Relaxed structures: TbYAl4

Biaxial strain was applied to TbYAl4 in the (11-20) plane. Positive strain is tensile. The atoms and the rest of the lattice relaxed, so that the only stress is the imposed one.

TbYAl4 (P6/mmm), spin-polarized, relaxed in PBEsol:
{"group": "P6/mmm", "cell": {"a": 4.522, "c": 6.921}, "sites": [["Al", "4h", "1/3", "2/3", 0.2516], ["Tb", "1b", 0, 0, 0.5], ["Y", "1a", 0, 0, 0]]}

TbYAl4 (P6/mmm), -2.4% biaxial strain in the (11-20) plane, spin-polarized, relaxed in PBEsol:
{"group": "Cmmm", "cell": {"a": 4.575, "b": 7.644, "c": 6.756}, "sites": [["Al", "8n", 0, 0.3325, 0.2517], ["Tb", "2d", 0, 0, 0.5], ["Y", "2a", 0, 0, 0]]}

TbYAl4 (P6/mmm), -1.2% biaxial strain in the (11-20) plane, spin-polarized, relaxed in PBEsol:
{"group": "Cmmm", "cell": {"a": 4.549, "b": 7.738, "c": 6.839}, "sites": [["Al", "8n", 0, 0.3329, 0.2517], ["Tb", "2d", 0, 0, 0.5], ["Y", "2a", 0, 0, 0]]}

TbYAl4 (P6/mmm), +1.2% biaxial strain in the (11-20) plane, spin-polarized, relaxed in PBEsol:
{"group": "Cmmm", "cell": {"a": 4.495, "b": 7.926, "c": 7.005}, "sites": [["Al", "8n", 0, 0.3338, 0.2516], ["Tb", "2d", 0, 0, 0.5], ["Y", "2a", 0, 0, 0]]}

TbYAl4 (P6/mmm), +2.4% biaxial strain in the (11-20) plane, other dimensions held, spin-polarized, relaxed in PBEsol:
{"group": "Cmmm", "cell": {"a": 4.522, "b": 8.02, "c": 7.088}, "sites": [["Al", "8n", 0, 0.3339, 0.2514], ["Tb", "2d", 0, 0, 0.5], ["Y", "2a", 0, 0, 0]]}
